Relaxed structures: ZrRuNiSi2

In ZrRuNiSi2, every Ni atom was replaced by Co, Pd or Pt. Each began in the structure of ZrRuNiSi2, and the atoms and the lattice relaxed within its symmetry.

ZrRuNiSi2 (I-4m2), relaxed in revPBE (Quantum ESPRESSO):
{"group": "I-4m2", "cell": {"a": 3.847, "c": 10.017}, "sites": [["Ni", "2c", 0, 0.5, 0.25], ["Ru", "2d", 0, 0.5, 0.75], ["Si", "4e", 0, 0, 0.3829], ["Zr", "2a", 0, 0, 0]]}

ZrRuNiSi2 (I-4m2), relaxed in SCAN (VASP):
{"group": "I-4m2", "cell": {"a": 3.811, "c": 9.836}, "sites": [["Ni", "2c", 0, 0.5, 0.25], ["Ru", "2d", 0, 0.5, 0.75], ["Si", "4e", 0, 0, 0.3818], ["Zr", "2a", 0, 0, 0]]}

ZrRuPtSi2 (I-4m2), relaxed in revPBE (Quantum ESPRESSO):
{"group": "I-4m2", "cell": {"a": 3.985, "c": 10.014}, "sites": [["Pt", "2c", 0, 0.5, 0.25], ["Ru", "2d", 0, 0.5, 0.75], ["Si", "4e", 0, 0, 0.3843], ["Zr", "2a", 0, 0, 0]]}

ZrRuPtSi2 (I-4m2), relaxed in SCAN (VASP):
{"group": "I-4m2", "cell": {"a": 3.944, "c": 9.811}, "sites": [["Pt", "2c", 0, 0.5, 0.25], ["Ru", "2d", 0, 0.5, 0.75], ["Si", "4e", 0, 0, 0.3833], ["Zr", "2a", 0, 0, 0]]}

ZrRuPtSi2 (I-4m2), held on the lattice of ZrRuNiSi2, relaxed in PBE (VASP):
{"group": "I-4m2", "cell": {"a": 3.835, "c": 9.991}, "sites": [["Pt", "2c", 0, 0.5, 0.25], ["Ru", "2d", 0, 0.5, 0.75], ["Si", "4e", 0, 0, 0.387], ["Zr", "2a", 0, 0, 0]]}
